Relaxed structures: Fe3Pt2PdNi6

Hydrostatic pressure was applied to Fe3Pt2PdNi6. The atoms and the lattice relaxed at each pressure.

Fe3Pt2PdNi6 (Pmm2), at 2.5 GPa, spin-polarized, relaxed in PBEsol:
{"group": "Pmm2", "cell": {"a": 3.601, "b": 3.636, "c": 10.784}, "sites": [["Fe", "1a", 0, 0, 0.0055], ["Fe", "1a", 0, 0, 0.3371], ["Fe", "1a", 0, 0, 0.6572], ["Ni", "1b", 0, 0.5, 0.1708], ["Ni", "1b", 0, 0.5, 0.5049], ["Ni", "1b", 0, 0.5, 0.8237], ["Ni", "1c", 0.5, 0, 0.1709], ["Ni", "1c", 0.5, 0, 0.5045], ["Ni", "1d", 0.5, 0.5, 0.6591], ["Pd", "1d", 0.5, 0.5, 0.0046], ["Pt", "1c", 0.5, 0, 0.8243], ["Pt", "1d", 0.5, 0.5, 0.3373]]}

Fe3Pt2PdNi6 (Pmm2), at 5 GPa, spin-polarized, relaxed in PBEsol:
{"group": "Pmm2", "cell": {"a": 3.589, "b": 3.623, "c": 10.747}, "sites": [["Fe", "1a", 0, 0, 0.0056], ["Fe", "1a", 0, 0, 0.3372], ["Fe", "1a", 0, 0, 0.6571], ["Ni", "1b", 0, 0.5, 0.1707], ["Ni", "1b", 0, 0.5, 0.5049], ["Ni", "1b", 0, 0.5, 0.8237], ["Ni", "1c", 0.5, 0, 0.1709], ["Ni", "1c", 0.5, 0, 0.5046], ["Ni", "1d", 0.5, 0.5, 0.659], ["Pd", "1d", 0.5, 0.5, 0.0046], ["Pt", "1c", 0.5, 0, 0.8243], ["Pt", "1d", 0.5, 0.5, 0.3374]]}

Fe3Pt2PdNi6 (Pmm2), at 7.5 GPa, spin-polarized, relaxed in PBEsol:
{"group": "Pmm2", "cell": {"a": 3.577, "b": 3.611, "c": 10.711}, "sites": [["Fe", "1a", 0, 0, 0.0056], ["Fe", "1a", 0, 0, 0.3372], ["Fe", "1a", 0, 0, 0.6571], ["Ni", "1b", 0, 0.5, 0.1706], ["Ni", "1b", 0, 0.5, 0.505], ["Ni", "1b", 0, 0.5, 0.8237], ["Ni", "1c", 0.5, 0, 0.1708], ["Ni", "1c", 0.5, 0, 0.5047], ["Ni", "1d", 0.5, 0.5, 0.659], ["Pd", "1d", 0.5, 0.5, 0.0046], ["Pt", "1c", 0.5, 0, 0.8244], ["Pt", "1d", 0.5, 0.5, 0.3374]]}

Fe3Pt2PdNi6 (Pmm2), at 10 GPa, spin-polarized, relaxed in PBEsol:
{"group": "Pmm2", "cell": {"a": 3.566, "b": 3.6, "c": 10.678}, "sites": [["Fe", "1a", 0, 0, 0.0056], ["Fe", "1a", 0, 0, 0.3372], ["Fe", "1a", 0, 0, 0.657], ["Ni", "1b", 0, 0.5, 0.1706], ["Ni", "1b", 0, 0.5, 0.505], ["Ni", "1b", 0, 0.5, 0.8237], ["Ni", "1c", 0.5, 0, 0.1708], ["Ni", "1c", 0.5, 0, 0.5047], ["Ni", "1d", 0.5, 0.5, 0.6589], ["Pd", "1d", 0.5, 0.5, 0.0047], ["Pt", "1c", 0.5, 0, 0.8244], ["Pt", "1d", 0.5, 0.5, 0.3374]]}
